Computed properties of La2YAlO6 (P21)

This crystal was derived from La3AlO6 (Cmc21) by replacing 33.3% of the La by Y in an ordered pattern.

Method
VASP relaxed the cell in r2SCAN, with PBE PAW potentials (O, Al, Y_sv, La), a 520 eV cutoff, Gaussian smearing of 0.02 eV. That geometry also served for the hybrid HSE06@PBE (GPAW).

Computing times, on virtual CPUs of a shared server
Method | k-points | One run
r2SCAN (VASP) | 3×3×4 | not given
HSE06@PBE (GPAW) | 2×2×2 | 6.4 min on 6 CPUs
One run is the wall time to compute the 20-atom cell from scratch, at fixed geometry with those k-points, plus any analysis of its bands, orbitals and charges, which differs between methods.

Structure
{"space_group": "P21 (No. 4)", "abc_angstrom": [7.237, 5.498, 7.745], "angles": [90, 104.02, 90], "sites": [["O", "2a", 0.3315, 0.7978, 0.3636], ["O", "2a", 0.3332, 0.3038, 0.3231], ["O", "2a", 0.1003, 0.3534, 0.5828], ["O", "2a", 0.5965, 0.8458, 0.1172], ["O", "2a", 0.0305, 0.3353, 0.9121], ["O", "2a", 0.8148, 0.3123, 0.2138], ["Al", "2a", 0.1808, 0.4907, 0.797], ["Y", "2a", 0.089, 0.5458, 0.324], ["La", "2a", 0.2857, 0.0307, 0.0849], ["La", "2a", 0.3884, 0.0705, 0.6034]]}

Properties
Band gap (eV): r2SCAN gives 4.63, HSE06@PBE gives 5.85
Formation energy (eV/atom): r2SCAN gives −3.730
Volume per atom (Å³): r2SCAN gives 14.95
Harmonic-mean electron mass (m_e): r2SCAN gives 0.581

In r2SCAN the gap is indirect; the valence edge is mainly O p. PBE in the program GPAW has no result, as it didn't converge within the allowed steps. mBJ in the program VASP has no result, as it failed a test of convergence.

Stability
At 0 K, the machine-learned potential SevenNet-0 finds no imaginary vibration in a supercell of 40 atoms. Its r2SCAN energy of mixing from La3AlO6 and Y3AlO6 in the Cmc21 structure is +4 meV/atom.